Relaxed structures: LiGaSeS

Biaxial strain was applied to LiGaSeS in the (001) plane. Positive strain is tensile. Indices refer to the conventional cell of the ordered crystal (I212121). The atoms and the rest of the lattice relaxed, so that the only stress is the imposed one.

LiGaSeS (I212121), relaxed in HSEsol (our DFT code):
{"group": "I2_12_12_1", "cell": {"a": 5.603, "b": 5.744, "c": 10.457}, "sites": [["Ga", "4c", 0, 0.25, 0.1221], ["Li", "4c", 0, 0.25, 0.6103], ["S", "4b", 0.25, 0.4706, 0], ["Se", "4a", 0.2419, 0, 0.25]]}

LiGaSeS (I212121), relaxed in optB88-vdW (CP2K):
{"group": "I2_12_12_1", "cell": {"a": 5.64, "b": 5.813, "c": 10.755}, "sites": [["Ga", "4c", 0, 0.25, 0.1238], ["Li", "4c", 0, 0.25, 0.6091], ["S", "4b", 0.25, 0.4749, 0], ["Se", "4a", 0.2494, 0, 0.75]]}

LiGaSeS (I212121), -1.5% biaxial strain in the (001) plane, relaxed in r2SCAN (our DFT code) (doubtful: two programs disagree under PBEsol):
{"group": "I2_12_12_1", "cell": {"a": 5.572, "b": 5.7, "c": 10.736}, "sites": [["Ga", "4c", 0, 0.25, 0.1221], ["Li", "4c", 0, 0.25, 0.6112], ["S", "4b", 0.25, 0.4723, 0], ["Se", "4a", 0.2433, 0, 0.25]]}

LiGaSeS (I212121), -1.5% biaxial strain in the (001) plane, relaxed in PBEsol (our DFT code) (doubtful: two programs disagree under PBEsol):
{"group": "I2_12_12_1", "cell": {"a": 5.531, "b": 5.684, "c": 10.693}, "sites": [["Ga", "4c", 0, 0.25, 0.1227], ["Li", "4c", 0, 0.25, 0.6097], ["S", "4b", 0.25, 0.4738, 0], ["Se", "4a", 0.2476, 0, 0.25]]}

LiGaSeS (I212121), -1.5% biaxial strain in the (001) plane, relaxed in HSE06 (our DFT code):
{"group": "I2_12_12_1", "cell": {"a": 5.569, "b": 5.696, "c": 10.773}, "sites": [["Ga", "4c", 0, 0.25, 0.122], ["Li", "4c", 0, 0.25, 0.6113], ["S", "4b", 0.25, 0.4728, 0], ["Se", "4a", 0.2437, 0, 0.25]]}

LiGaSeS (I212121), -1.5% biaxial strain in the (001) plane, relaxed in HSEsol (our DFT code):
{"group": "I2_12_12_1", "cell": {"a": 5.519, "b": 5.658, "c": 10.649}, "sites": [["Ga", "4c", 0, 0.25, 0.1223], ["Li", "4c", 0, 0.25, 0.6106], ["S", "4b", 0.25, 0.4729, 0], ["Se", "4a", 0.2449, 0, 0.25]]}

LiGaSeS (I212121), -0.75% biaxial strain in the (001) plane, relaxed in r2SCAN (our DFT code) (doubtful: two programs disagree under PBEsol):
{"group": "I2_12_12_1", "cell": {"a": 5.614, "b": 5.744, "c": 10.641}, "sites": [["Ga", "4c", 0, 0.25, 0.122], ["Li", "4c", 0, 0.25, 0.611], ["S", "4b", 0.25, 0.4711, 0], ["Se", "4a", 0.2418, 0, 0.25]]}

LiGaSeS (I212121), -0.75% biaxial strain in the (001) plane, relaxed in PBEsol (our DFT code) (doubtful: two programs disagree under PBEsol):
{"group": "I2_12_12_1", "cell": {"a": 5.573, "b": 5.727, "c": 10.594}, "sites": [["Ga", "4c", 0, 0.25, 0.1226], ["Li", "4c", 0, 0.25, 0.6094], ["S", "4b", 0.25, 0.4727, 0], ["Se", "4a", 0.2461, 0, 0.25]]}

LiGaSeS (I212121), -0.75% biaxial strain in the (001) plane, relaxed in HSE06 (our DFT code):
{"group": "I2_12_12_1", "cell": {"a": 5.612, "b": 5.739, "c": 10.68}, "sites": [["Ga", "4c", 0, 0.25, 0.1219], ["Li", "4c", 0, 0.25, 0.6111], ["S", "4b", 0.25, 0.4716, 0], ["Se", "4a", 0.2422, 0, 0.25]]}

LiGaSeS (I212121), -0.75% biaxial strain in the (001) plane, relaxed in HSEsol (our DFT code):
{"group": "I2_12_12_1", "cell": {"a": 5.561, "b": 5.701, "c": 10.554}, "sites": [["Ga", "4c", 0, 0.25, 0.1222], ["Li", "4c", 0, 0.25, 0.6104], ["S", "4b", 0.25, 0.4718, 0], ["Se", "4a", 0.2434, 0, 0.25]]}

LiGaSeS (I212121), +0.75% biaxial strain in the (001) plane, relaxed in r2SCAN (our DFT code) (doubtful: two programs disagree under PBEsol):
{"group": "I2_12_12_1", "cell": {"a": 5.699, "b": 5.83, "c": 10.446}, "sites": [["Ga", "4c", 0, 0.25, 0.1218], ["Li", "4c", 0, 0.25, 0.6107], ["S", "4b", 0.25, 0.4688, 0], ["Se", "4a", 0.2388, 0, 0.25]]}

LiGaSeS (I212121), +0.75% biaxial strain in the (001) plane, relaxed in PBEsol (our DFT code) (doubtful: two programs disagree under PBEsol):
{"group": "I2_12_12_1", "cell": {"a": 5.658, "b": 5.813, "c": 10.392}, "sites": [["Ga", "4c", 0, 0.25, 0.1224], ["Li", "4c", 0, 0.25, 0.609], ["S", "4b", 0.25, 0.4705, 0], ["Se", "4a", 0.2431, 0, 0.25]]}

LiGaSeS (I212121), +0.75% biaxial strain in the (001) plane, relaxed in HSE06 (our DFT code):
{"group": "I2_12_12_1", "cell": {"a": 5.697, "b": 5.826, "c": 10.492}, "sites": [["Ga", "4c", 0, 0.25, 0.1217], ["Li", "4c", 0, 0.25, 0.6109], ["S", "4b", 0.25, 0.4693, 0], ["Se", "4a", 0.2391, 0, 0.25]]}

LiGaSeS (I212121), +0.75% biaxial strain in the (001) plane, relaxed in HSEsol (our DFT code):
{"group": "I2_12_12_1", "cell": {"a": 5.645, "b": 5.787, "c": 10.357}, "sites": [["Ga", "4c", 0, 0.25, 0.122], ["Li", "4c", 0, 0.25, 0.6101], ["S", "4b", 0.25, 0.4695, 0], ["Se", "4a", 0.2404, 0, 0.25]]}

LiGaSeS (I212121), +1.5% biaxial strain in the (001) plane, relaxed in r2SCAN (our DFT code) (doubtful: two programs disagree under PBEsol):
{"group": "I2_12_12_1", "cell": {"a": 5.742, "b": 5.874, "c": 10.346}, "sites": [["Ga", "4c", 0, 0.25, 0.1217], ["Li", "4c", 0, 0.25, 0.6106], ["S", "4b", 0.25, 0.4676, 0], ["Se", "4a", 0.2373, 0, 0.25]]}

LiGaSeS (I212121), +1.5% biaxial strain in the (001) plane, relaxed in PBEsol (our DFT code) (doubtful: two programs disagree under PBEsol):
{"group": "I2_12_12_1", "cell": {"a": 5.7, "b": 5.857, "c": 10.287}, "sites": [["Ga", "4c", 0, 0.25, 0.1223], ["Li", "4c", 0, 0.25, 0.6087], ["S", "4b", 0.25, 0.4695, 0], ["Se", "4a", 0.2416, 0, 0.25]]}

LiGaSeS (I212121), +1.5% biaxial strain in the (001) plane, relaxed in HSE06 (our DFT code):
{"group": "I2_12_12_1", "cell": {"a": 5.739, "b": 5.869, "c": 10.394}, "sites": [["Ga", "4c", 0, 0.25, 0.1216], ["Li", "4c", 0, 0.25, 0.6108], ["S", "4b", 0.25, 0.4681, 0], ["Se", "4a", 0.2377, 0, 0.25]]}

LiGaSeS (I212121), +1.5% biaxial strain in the (001) plane, relaxed in HSEsol (our DFT code):
{"group": "I2_12_12_1", "cell": {"a": 5.687, "b": 5.83, "c": 10.256}, "sites": [["Ga", "4c", 0, 0.25, 0.1219], ["Li", "4c", 0, 0.25, 0.6099], ["S", "4b", 0.25, 0.4684, 0], ["Se", "4a", 0.2389, 0, 0.25]]}

LiGaSeS (I212121), +1.5% biaxial strain in the (001) plane, relaxed in optB88-vdW (CP2K):
{"group": "I2_12_12_1", "cell": {"a": 5.725, "b": 5.9, "c": 10.554}, "sites": [["Ga", "4c", 0, 0.25, 0.1237], ["Li", "4c", 0, 0.25, 0.6086], ["S", "4b", 0.25, 0.4727, 0], ["Se", "4a", 0.2476, 0, 0.25]]}

LiGaSeS (I212121), +1.5% biaxial strain in the (001) plane, other dimensions held, relaxed in r2SCAN (our DFT code) (doubtful: two programs disagree under PBEsol):
{"group": "I2_12_12_1", "cell": {"a": 5.742, "b": 5.874, "c": 10.545}, "sites": [["Ga", "4c", 0, 0.25, 0.1215], ["Li", "4c", 0, 0.25, 0.6114], ["S", "4b", 0.25, 0.4663, 0], ["Se", "4a", 0.2357, 0, 0.25]]}

LiGaSeS (I212121), +1.5% biaxial strain in the (001) plane, other dimensions held, relaxed in PBEsol (our DFT code) (doubtful: two programs disagree under PBEsol):
{"group": "I2_12_12_1", "cell": {"a": 5.7, "b": 5.857, "c": 10.494}, "sites": [["Ga", "4c", 0, 0.25, 0.1221], ["Li", "4c", 0, 0.25, 0.6097], ["S", "4b", 0.25, 0.4681, 0], ["Se", "4a", 0.2398, 0, 0.25]]}

LiGaSeS (I212121), +1.5% biaxial strain in the (001) plane, other dimensions held, relaxed in HSE06 (our DFT code):
{"group": "I2_12_12_1", "cell": {"a": 5.739, "b": 5.869, "c": 10.587}, "sites": [["Ga", "4c", 0, 0.25, 0.1214], ["Li", "4c", 0, 0.25, 0.6117], ["S", "4b", 0.25, 0.4668, 0], ["Se", "4a", 0.236, 0, 0.25]]}

LiGaSeS (I212121), +1.5% biaxial strain in the (001) plane, other dimensions held, relaxed in HSEsol (our DFT code):
{"group": "I2_12_12_1", "cell": {"a": 5.687, "b": 5.83, "c": 10.457}, "sites": [["Ga", "4c", 0, 0.25, 0.1217], ["Li", "4c", 0, 0.25, 0.6108], ["S", "4b", 0.25, 0.4669, 0], ["Se", "4a", 0.2371, 0, 0.25]]}
